Sr2Y3ScO8 (Pmn21)

Sr2Y3ScO8 was built from SrY2O4 (Pnma) by replacing 25% of the Y by Sc in an ordered pattern.

The DFT code relaxed the cell in r2SCAN, with the DFT code's soft PAW datasets, plane waves to 500 eV, Gaussian smearing of 0.02 eV. A copy was also relaxed with the hybrid HSE06 and PBEsol.

Computing times, on virtual CPUs of a shared AMD EPYC server
Method | k-points | One run
r2SCAN | 2×7×2 | 2.1 min on 1 CPU
PBEsol | 2×7×2 | 96 s on 1 CPU
r2SCAN+D3(BJ)-ATM | 2×7×2 | 63 s on 1 CPU
HSE06 | 2×5×2 | 3.1 min on 2 CPUs
One run is the wall time to compute the 28-atom cell from scratch, at fixed geometry with those k-points, plus any analysis of its bands, orbitals and charges, which differs between methods. Semilocal runs correct the energies, forces and stresses of HSE06 for a coarse k-mesh, and a single run's time leaves them out.

The HSE06 k-mesh is coarse, which can put its gap about 0.05 eV off.

data_Sr2Y3ScO8
_symmetry_space_group_name_H-M 'Pmn21'
_symmetry_Int_Tables_number 31
_cell_length_a 3.357
_cell_length_b 9.905
_cell_length_c 11.802
_cell_angle_alpha 90
_cell_angle_beta 90
_cell_angle_gamma 90
loop_
_atom_site_label
_atom_site_fract_x
_atom_site_fract_y
_atom_site_fract_z
O1 0 0.8253 0.4189
O2 0 0.3218 0.076
O3 0 0.0265 0.173
O4 0 0.534 0.3253
O5 0 0.1189 0.49
O6 0 0.6333 0.0248
O7 0 0.2322 0.7092
O8 0 0.7469 0.7852
Sr1 0 0.999 0.8492
Sr2 0 0.4985 0.6491
Y1 0 0.8373 0.6088
Y2 0 0.3268 0.8852
Sc1 0 0.8262 0.1119
Y3 0 0.3194 0.3936

Property | r2SCAN | HSE06 | PBEsol
Band gap (eV) | 4.18 | 5.24 | 3.57
Formation energy (eV/atom) | −3.635 | −3.463 | −3.420
Volume per atom (Å³) | 14.02 | 13.98 | 13.72
Mean static permittivity | 19.2 | n/a | 20.7
Bulk modulus (GPa) | n/a | n/a | 123
Harmonic-mean electron mass (m_e) | 0.823 | 0.767 | 0.798

In r2SCAN the gap is direct; the valence edge is mainly O p; the conduction edge is mainly Y d and Sr d.

At 0 K, r2SCAN finds no imaginary vibration at the zone centre. Its r2SCAN energy of mixing from SrY2O4 and SrSc2O4 in the Pnma structure is +9 meV/atom.